Computed properties of WGaS4 (C2/m)

WGaS4 was built from WAlO4 (C2/m) by replacing O by S, then replacing Al by Ga.

Method
We optimised the atoms and lattice with plane-wave r2SCAN, keeping the symmetry. For comparison we relaxed it with the hybrid HSE06 and PBEsol.

Computing times, on virtual CPUs of a shared AMD EPYC server
Method | k-points | One run
r2SCAN | 5×5×5 | 1.7 min on 1 CPU
PBEsol | 5×5×5 | 54 s on 1 CPU
HSE12s | 5×5×5 | 2.2 min on 4 CPUs
HSE06 | 5×5×5 | 2.4 min on 4 CPUs
One run is the wall time to compute the 12-atom cell from scratch, at fixed geometry with those k-points, plus any analysis of its bands, orbitals and charges, which differs between methods.

Spin-orbit coupling is left out of the properties listed below, though the crystal holds W. The formation energy's elemental references include the S8 molecule.

Structure
The crystal is monoclinic (C2/m). Its primitive cell in POSCAR format:
WGaS4
1.0
5.58 -3.405 -0.2816
5.58 3.405 -0.2816
-0.5183 0 6.1197
S Ga W
8 2 2
Direct
0.1031 0.1031 0.864
0.8969 0.8969 0.136
0.3634 0.3634 0.1336
0.6366 0.6366 0.8664
0.8643 0.3933 0.3439
0.1357 0.6067 0.6561
0.6067 0.1357 0.6561
0.3933 0.8643 0.3439
0.2115 0.2115 0.568
0.7885 0.7885 0.432
0.7059 0.2941 0
0.2941 0.7059 0

Ga has 5 S at 2.32 to 2.41 Å.

Stability
At 0 K, r2SCAN finds no imaginary vibration at the zone centre.

Properties
Property | r2SCAN | HSE06 | PBEsol
Band gap (eV) | 0.08 | 0.50 | 0.00
Formation energy (eV/atom) | −0.590 | −0.494 | −0.531
Volume per atom (Å³) | 19.30 | 19.33 | 18.20
Bulk modulus (GPa) | n/a | n/a | 64
Harmonic-mean hole mass (m_e) | n/a | 0.35 | n/a
Shear modulus (GPa) | n/a | n/a | 40

r2SCAN+SOC in a DFT program has no result, as its electronic state failed the program's own checks.